Relaxed structures: Y2O3

In Y2O3, a fraction x of the Y atoms was replaced by Ti. Every composition used one cell of 10 atoms with 4 of these sites, and the atoms and the lattice relaxed.

YTiO3 (R3c), spin-polarized, relaxed in PBE (GPAW):
{"group": "R3c", "cell": {"a": 5.482, "c": 14.048}, "sites": [["O", "18b", 0.0155, 0.4017, 0.4115], ["Ti", "6a", 0, 0, 0.1489], ["Y", "6a", 0, 0, 0.3668]]}
